Relaxed structures: ZrVW

A uniaxial stress strained ZrVW along [001]. Positive strain is tensile. The atoms and the rest of the lattice relaxed, so that the only stress is the imposed one.

ZrVW (Imma), relaxed in r2SCAN (VASP):
{"group": "Imma", "cell": {"a": 5.281, "b": 5.326, "c": 7.459}, "sites": [["V", "4b", 0, 0, 0.5], ["W", "4c", 0.25, 0.25, 0.25], ["Zr", "4e", 0, 0.25, 0.8749]]}

ZrVW (Imma), relaxed in PBEsol (VASP):
{"group": "Imma", "cell": {"a": 5.257, "b": 5.265, "c": 7.394}, "sites": [["V", "4b", 0, 0, 0.5], ["W", "4c", 0.25, 0.25, 0.25], ["Zr", "4e", 0, 0.25, 0.8748]]}

ZrVW (Imma), -1.2% uniaxial strain along [001], relaxed in r2SCAN (VASP):
{"group": "Imma", "cell": {"a": 5.305, "b": 5.354, "c": 7.369}, "sites": [["V", "4b", 0, 0, 0.5], ["W", "4c", 0.25, 0.25, 0.25], ["Zr", "4e", 0, 0.25, 0.8746]]}

ZrVW (Imma), -1.2% uniaxial strain along [001], relaxed in PBEsol (VASP):
{"group": "Imma", "cell": {"a": 5.279, "b": 5.292, "c": 7.306}, "sites": [["V", "4b", 0, 0, 0.5], ["W", "4c", 0.25, 0.25, 0.25], ["Zr", "4e", 0, 0.25, 0.8745]]}

ZrVW (Imma), +1.2% uniaxial strain along [001], relaxed in r2SCAN (VASP):
{"group": "Imma", "cell": {"a": 5.26, "b": 5.299, "c": 7.548}, "sites": [["V", "4b", 0, 0, 0.5], ["W", "4d", 0.25, 0.25, 0.75], ["Zr", "4e", 0, 0.25, 0.1249]]}

ZrVW (Imma), +1.2% uniaxial strain along [001], relaxed in PBEsol (VASP):
{"group": "Imma", "cell": {"a": 5.237, "b": 5.237, "c": 7.483}, "sites": [["V", "4c", 0.25, 0.25, 0.25], ["W", "4a", 0, 0, 0], ["Zr", "4e", 0, 0.25, 0.625]]}

ZrVW (Imma), +2.4% uniaxial strain along [001], relaxed in r2SCAN (VASP):
{"group": "Imma", "cell": {"a": 5.242, "b": 5.271, "c": 7.638}, "sites": [["V", "4b", 0, 0, 0.5], ["W", "4d", 0.25, 0.25, 0.75], ["Zr", "4e", 0, 0.25, 0.1247]]}

ZrVW (Imma), +2.4% uniaxial strain along [001], relaxed in PBEsol (VASP):
{"group": "Imma", "cell": {"a": 5.208, "b": 5.22, "c": 7.572}, "sites": [["V", "4c", 0.25, 0.25, 0.25], ["W", "4a", 0, 0, 0], ["Zr", "4e", 0, 0.25, 0.6252]]}

ZrVW (Imma), +2.4% uniaxial strain along [001], other dimensions held, relaxed in r2SCAN (VASP):
{"group": "Imma", "cell": {"a": 5.281, "b": 5.326, "c": 7.638}, "sites": [["V", "4b", 0, 0, 0.5], ["W", "4d", 0.25, 0.25, 0.75], ["Zr", "4e", 0, 0.25, 0.1247]]}

ZrVW (Imma), +2.4% uniaxial strain along [001], other dimensions held, relaxed in PBEsol (VASP):
{"group": "Imma", "cell": {"a": 5.256, "b": 5.265, "c": 7.572}, "sites": [["V", "4b", 0, 0, 0.5], ["W", "4d", 0.25, 0.25, 0.75], ["Zr", "4e", 0, 0.25, 0.1248]]}
